Crystal record: VMoSi2 (Pmm2)

This crystal was modelled from TiMoSi2 (Pm; itself made from TiSi by substitution) by replacing Ti by V.

PBEsol: plane-wave DFT (our DFT code), gave the structure
PET-OMAD-S: machine-learned potential, relaxed for itself

Computing times, on virtual CPUs of a shared AMD EPYC server
Method | k-points | One run
PBEsol (our DFT code) | 13×9×13 | 51 s on 1 CPU
r2SCAN (our DFT code) | 13×9×13 | 69 s on 1 CPU
MGGAC (VASP) | 13×9×13 | not given
HSE06 (our DFT code) | 11×7×11 | 52 s on 4 CPUs
RPA@r2SCAN (VASP) | n/a | not given
PET-OMAD-S | n/a | under 1 s on 1 CPU
One run is the wall time to compute the 4-atom cell from scratch, at fixed geometry with those k-points, plus any analysis of its bands, orbitals and charges, which differs between methods. The RPA's time for a cell covers about twenty starts of its program, on the primitive cell and several k-meshes, which count as one run.

The plasma energy is the unscreened one, from the bands' slopes on the Fermi surface, which was sampled on a fine grid of its own, and not on the k-mesh. It is not the plasmon's energy, which is shifted by transitions between bands. Among metals that have been measured, Drude fits to optical data mostly come within 10% of such values for simple and noble metals. They are up to about 40% lower for transition metals and their compounds, and lower still for strongly correlated ones. The mean over directions is a root mean square. The resistivity is only the part that phonons cause in a perfect, ordered crystal, by the Boltzmann equation with harmonic phonons and no thermal expansion. In tests, half of 74 compounds measured 1.1 to 2 times r2SCAN's value, or 1.2 to 2.1 times PBEsol's, in part from their defects. A quarter measured more, carbides often several times as much, and a few about a third less than was computed. The mean over directions is the inverse of the mean conductivity, and is near a polycrystal's value.

data_VMoSi2
_symmetry_space_group_name_H-M 'Pmm2'
_symmetry_Int_Tables_number 25
_cell_length_a 3.018
_cell_length_b 3.775
_cell_length_c 4.791
_cell_angle_alpha 90
_cell_angle_beta 90
_cell_angle_gamma 90
loop_
_atom_site_label
_atom_site_fract_x
_atom_site_fract_y
_atom_site_fract_z
Si1 0 0.5 0.3353
Si2 0.5 0.5 0.8151
V1 0.5 0 0.4738
Mo1 0 0 0.9772

Method | Formation energy (eV/atom) | Volume per atom (Å³) | Resistivity from phonons at 300 K (mean over directions), in μΩ cm | Drude plasma energy (mean over directions), in eV
PBEsol | −0.348 | 13.64 | 20.1 | 4.93
PET-OMAD-S | −0.347 | 13.64 | n/a | n/a

It has no band gap in PBEsol, and the states at the Fermi level are mainly V d and Mo d. It has none in HSE06 either.

At 0 K, PBEsol finds no imaginary vibration in a supercell of 300 atoms. The RPA's numerical error is about 5 meV per atom in a crystal with a clear gap and 15 in one without, or at times three times that, so it doesn't resolve smaller differences. In RPA@r2SCAN (VASP), at the PBEsol geometry and so with some strain energy, this crystal's formation energy from the elements is −0.222 eV/atom.